Relaxed structures: CdZn3S4

Biaxial strain was applied to CdZn3S4 in the (0001) plane. Positive strain is tensile. The atoms and the rest of the lattice relaxed, so that the only stress is the imposed one.

CdZn3S4 (P3m1), -1% biaxial strain in the (0001) plane, relaxed in PBEsol (GPAW):
{"group": "P3m1", "cell": {"a": 3.816, "c": 12.824}, "sites": [["Cd", "1b", "1/3", "2/3", 0.7443], ["S", "1a", 0, 0, 0.3094], ["S", "1a", 0, 0, 0.8296], ["S", "1b", "1/3", "2/3", 0.5497], ["S", "1c", "2/3", "1/3", 0.0685], ["Zn", "1a", 0, 0, 0.0092], ["Zn", "1a", 0, 0, 0.4899], ["Zn", "1c", "2/3", "1/3", 0.2494]]}

CdZn3S4 (P3m1), +1% biaxial strain in the (0001) plane, relaxed in PBEsol (GPAW):
{"group": "P3m1", "cell": {"a": 3.893, "c": 12.649}, "sites": [["Cd", "1b", "1/3", "2/3", 0.7466], ["S", "1a", 0, 0, 0.308], ["S", "1a", 0, 0, 0.8276], ["S", "1b", "1/3", "2/3", 0.5485], ["S", "1c", "2/3", "1/3", 0.0667], ["Zn", "1a", 0, 0, 0.0103], ["Zn", "1a", 0, 0, 0.4916], ["Zn", "1c", "2/3", "1/3", 0.2507]]}

CdZn3S4 (P3m1), +2% biaxial strain in the (0001) plane, relaxed in PBEsol (GPAW):
{"group": "P3m1", "cell": {"a": 3.931, "c": 12.564}, "sites": [["Cd", "1b", "1/3", "2/3", 0.7478], ["S", "1a", 0, 0, 0.3074], ["S", "1a", 0, 0, 0.8266], ["S", "1b", "1/3", "2/3", 0.5479], ["S", "1c", "2/3", "1/3", 0.0658], ["Zn", "1a", 0, 0, 0.0109], ["Zn", "1a", 0, 0, 0.4924], ["Zn", "1c", "2/3", "1/3", 0.2512]]}

CdZn3S4 (P3m1), +2% biaxial strain in the (0001) plane, other dimensions held, relaxed in PBEsol (GPAW):
{"group": "P3m1", "cell": {"a": 3.931, "c": 12.736}, "sites": [["Cd", "1b", "1/3", "2/3", 0.7473], ["S", "1a", 0, 0, 0.308], ["S", "1a", 0, 0, 0.8272], ["S", "1b", "1/3", "2/3", 0.5487], ["S", "1c", "2/3", "1/3", 0.0665], ["Zn", "1a", 0, 0, 0.0101], ["Zn", "1a", 0, 0, 0.4917], ["Zn", "1c", "2/3", "1/3", 0.2506]]}
